Relaxed structures: MgSiSe3

In MgSiSe3, every Si atom was replaced by Ti, Sn or Hf. Each began in the structure of MgSiSe3, and the atoms and the lattice relaxed within its symmetry.

MgSiSe3 (R-3), relaxed in PBEsol+SOC (our DFT code):
{"group": "R-3", "cell": {"a": 6.374, "c": 17.895}, "sites": [["Mg", "6c", 0, 0, 0.1423], ["Se", "18f", 0.016, 0.6373, 0.9216], ["Si", "6c", 0, 0, 0.3398]]}

MgSiSe3 (R-3), relaxed in MS-PBEl (VASP):
{"group": "R-3", "cell": {"a": 6.413, "c": 18.093}, "sites": [["Mg", "6c", 0, 0, 0.1422], ["Se", "18f", 0.0164, 0.3794, 0.9226], ["Si", "6c", 0, 0, 0.3396]]}

MgSiSe3 (R-3), relaxed in LDA (SIESTA):
{"group": "R-3", "cell": {"a": 6.387, "c": 17.791}, "sites": [["Mg", "6c", 0, 0, 0.1406], ["Se", "18f", 0.0156, 0.6367, 0.9206], ["Si", "6c", 0, 0, 0.34]]}

MgTiSe3 (R-3), relaxed in r2SCAN (our DFT code):
{"group": "R-3", "cell": {"a": 6.535, "c": 18.039}, "sites": [["Mg", "6c", 0, 0, 0.151], ["Se", "18f", 0.0064, 0.6457, 0.9192], ["Ti", "6c", 0, 0, 0.3374]]}

MgTiSe3 (R-3), relaxed in PBEsol+SOC (our DFT code):
{"group": "R-3", "cell": {"a": 6.476, "c": 17.882}, "sites": [["Mg", "6c", 0, 0, 0.1523], ["Se", "18f", 0.0022, 0.6444, 0.9191], ["Ti", "6c", 0, 0, 0.334]]}

MgTiSe3 (R-3), relaxed in MS-PBEl (VASP):
{"group": "R-3", "cell": {"a": 6.584, "c": 18.117}, "sites": [["Mg", "6c", 0, 0, 0.1504], ["Se", "18f", 0.0076, 0.3627, 0.9194], ["Ti", "6c", 0, 0, 0.337]]}

MgTiSe3 (R-3), relaxed in LDA (SIESTA):
{"group": "R-3", "cell": {"a": 6.465, "c": 17.769}, "sites": [["Mg", "6c", 0, 0, 0.1516], ["Se", "18f", 0.0023, 0.3579, 0.9187], ["Ti", "6c", 0, 0, 0.3364]]}

MgSnSe3 (R-3), relaxed in PBEsol (VASP):
{"group": "R-3", "cell": {"a": 6.802, "c": 18.209}, "sites": [["Mg", "6c", 0, 0, 0.1437], ["Se", "18f", 0.008, 0.3033, 0.2476], ["Sn", "6c", 0, 0, 0.3486]]}

MgSnSe3 (R-3), relaxed in PBEsol+SOC (our DFT code):
{"group": "R-3", "cell": {"a": 6.801, "c": 18.21}, "sites": [["Mg", "6c", 0, 0, 0.1436], ["Se", "18f", 0.0082, 0.7048, 0.2476], ["Sn", "6c", 0, 0, 0.3485]]}

MgSnSe3 (R-3), relaxed in MS-PBEl (VASP):
{"group": "R-3", "cell": {"a": 6.856, "c": 18.475}, "sites": [["Mg", "6c", 0, 0, 0.1452], ["Se", "18f", 0.0072, 0.303, 0.2491], ["Sn", "6c", 0, 0, 0.3491]]}

MgSnSe3 (R-3), relaxed in LDA (SIESTA):
{"group": "R-3", "cell": {"a": 6.825, "c": 18.032}, "sites": [["Mg", "6c", 0, 0, 0.1408], ["Se", "18f", 0.0094, 0.7062, 0.2463], ["Sn", "6c", 0, 0, 0.3488]]}

MgHfSe3 (R-3), relaxed in PBEsol (VASP):
{"group": "R-3", "cell": {"a": 6.653, "c": 18.277}, "sites": [["Hf", "6c", 0, 0, 0.338], ["Mg", "6c", 0, 0, 0.1517], ["Se", "18f", 0.0085, 0.3572, 0.9162]]}

MgHfSe3 (R-3), relaxed in PBEsol+SOC (our DFT code):
{"group": "R-3", "cell": {"a": 6.657, "c": 18.286}, "sites": [["Hf", "6c", 0, 0, 0.3381], ["Mg", "6c", 0, 0, 0.1516], ["Se", "18f", 0.0086, 0.3573, 0.9162]]}

MgHfSe3 (R-3), relaxed in MS-PBEl (VASP):
{"group": "R-3", "cell": {"a": 6.739, "c": 18.496}, "sites": [["Hf", "6c", 0, 0, 0.3393], ["Mg", "6c", 0, 0, 0.151], ["Se", "18f", 0.0119, 0.6523, 0.9171]]}

MgHfSe3 (R-3), relaxed in LDA (SIESTA):
{"group": "R-3", "cell": {"a": 6.631, "c": 18.109}, "sites": [["Hf", "6c", 0, 0, 0.3391], ["Mg", "6c", 0, 0, 0.1505], ["Se", "18f", 0.0083, 0.3581, 0.9162]]}

MgTiSe3 (R-3), held on the lattice of MgSiSe3, relaxed in r2SCAN (our DFT code):
{"group": "R-3", "cell": {"a": 6.399, "c": 17.996}, "sites": [["Mg", "6c", 0, 0, 0.1536], ["Se", "18f", 0.0036, 0.6482, 0.9189], ["Ti", "6c", 0, 0, 0.3361]]}

MgTiSe3 (R-3), held on the lattice of MgSiSe3, relaxed in PBEsol (VASP):
{"group": "R-3", "cell": {"a": 6.376, "c": 17.893}, "sites": [["Mg", "6c", 0, 0, 0.1547], ["Se", "18f", 0.0002, 0.6472, 0.081], ["Ti", "6c", 0, 0, 0.3332]]}

MgTiSe3 (R-3), held on the lattice of MgSiSe3, relaxed in PBEsol+SOC (our DFT code):
{"group": "R-3", "cell": {"a": 6.374, "c": 17.894}, "sites": [["Mg", "6c", 0, 0, 0.1546], ["Se", "18f", 0.0002, 0.3532, 0.0809], ["Ti", "6c", 0, 0, 0.3332]]}

MgTiSe3 (R-3), held on the lattice of MgSiSe3, relaxed in MS-PBEl (VASP):
{"group": "R-3", "cell": {"a": 6.413, "c": 18.093}, "sites": [["Mg", "6c", 0, 0, 0.1536], ["Se", "18f", 0.0033, 0.3559, 0.919], ["Ti", "6c", 0, 0, 0.3346]]}

MgTiSe3 (R-3), held on the lattice of MgSiSe3, relaxed in LDA (SIESTA):
{"group": "R-3", "cell": {"a": 6.387, "c": 17.79}, "sites": [["Mg", "6c", 0, 0, 0.1536], ["Se", "18f", 0.0003, 0.3539, 0.9188], ["Ti", "6c", 0, 0, 0.3351]]}
